Relaxed structures: CaYB2O6

In CaYB2O6, every O atom was replaced by S or Se. Each began in the structure of CaYB2O6, and the atoms and the lattice relaxed within its symmetry.

CaYB2O6 (R-3), relaxed in PBEsol (VASP):
{"group": "R-3", "cell": {"a": 5.001, "c": 16.847}, "sites": [["B", "6c", 0, 0, 0.2476], ["Ca", "3a", 0, 0, 0], ["O", "18f", 0.0086, 0.7296, 0.2474], ["Y", "3b", 0, 0, 0.5]]}

CaYB2O6 (R-3), relaxed in OFR2 (VASP):
{"group": "R-3", "cell": {"a": 5.004, "c": 16.811}, "sites": [["B", "6c", 0, 0, 0.2478], ["Ca", "3a", 0, 0, 0], ["O", "18f", 0.0083, 0.2799, 0.2476], ["Y", "3b", 0, 0, 0.5]]}

CaYB2S6 (R-3), relaxed in PBEsol (VASP):
{"group": "R-3", "cell": {"a": 6.09, "c": 20.74}, "sites": [["B", "6c", 0, 0, 0.2458], ["Ca", "3a", 0, 0, 0], ["S", "18f", 0.0026, 0.2977, 0.2472], ["Y", "3b", 0, 0, 0.5]]}

CaYB2S6 (R-3), relaxed in OFR2 (VASP):
{"group": "R-3", "cell": {"a": 6.123, "c": 20.53}, "sites": [["B", "6c", 0, 0, 0.2461], ["Ca", "3a", 0, 0, 0], ["S", "18f", 0.0036, 0.7059, 0.2477], ["Y", "3b", 0, 0, 0.5]]}

CaYB2S6 (R-3), relaxed in BLYP (SIESTA):
{"group": "R-3", "cell": {"a": 6.259, "c": 21.326}, "sites": [["B", "6c", 0, 0, 0.2459], ["Ca", "3a", 0, 0, 0], ["S", "18f", 0.0061, 0.7075, 0.2474], ["Y", "3b", 0, 0, 0.5]]}

CaYB2Se6 (R-3), unstable to distortion according to a learned potential, relaxed in PBEsol (VASP):
{"group": "R-3", "cell": {"a": 6.409, "c": 21.612}, "sites": [["B", "6c", 0, 0, 0.2456], ["Ca", "3a", 0, 0, 0], ["Se", "18f", 0.0013, 0.3039, 0.2471], ["Y", "3b", 0, 0, 0.5]]}

CaYB2Se6 (R-3), unstable to distortion according to a learned potential, relaxed in OFR2 (VASP):
{"group": "R-3", "cell": {"a": 6.452, "c": 21.262}, "sites": [["B", "6c", 0, 0, 0.246], ["Ca", "3a", 0, 0, 0], ["Se", "18f", 0.0033, 0.6996, 0.2478], ["Y", "3b", 0, 0, 0.5]]}

CaYB2Se6 (R-3), unstable to distortion according to a learned potential, relaxed in BLYP (SIESTA):
{"group": "R-3", "cell": {"a": 6.599, "c": 22.162}, "sites": [["B", "6c", 0, 0, 0.2458], ["Ca", "3a", 0, 0, 0], ["Se", "18f", 0.0061, 0.7023, 0.2477], ["Y", "3b", 0, 0, 0.5]]}
